Relaxed structures: IrIn6Ge2O8

In IrIn6Ge2O8, every Ge atom was replaced by Si or Sn. Each began in the structure of IrIn6Ge2O8, and the atoms and the lattice relaxed within its symmetry.

IrIn6Ge2O8 (Fm-3m), relaxed in PBE (Quantum ESPRESSO):
{"group": "Fm-3m", "cell": {"a": 10.246}, "sites": [["Ge", "8c", 0.25, 0.25, 0.25], ["In", "24e", 0, 0, 0.2499], ["Ir", "4a", 0, 0, 0], ["O", "32f", 0.147, 0.147, 0.353]]}

IrIn6Si2O8 (Fm-3m), held on the lattice of IrIn6Ge2O8, relaxed in PBE (Quantum ESPRESSO):
{"group": "Fm-3m", "cell": {"a": 10.246}, "sites": [["In", "24e", 0, 0, 0.2502], ["Ir", "4a", 0, 0, 0], ["O", "32f", 0.155, 0.155, 0.345], ["Si", "8c", 0.25, 0.25, 0.25]]}
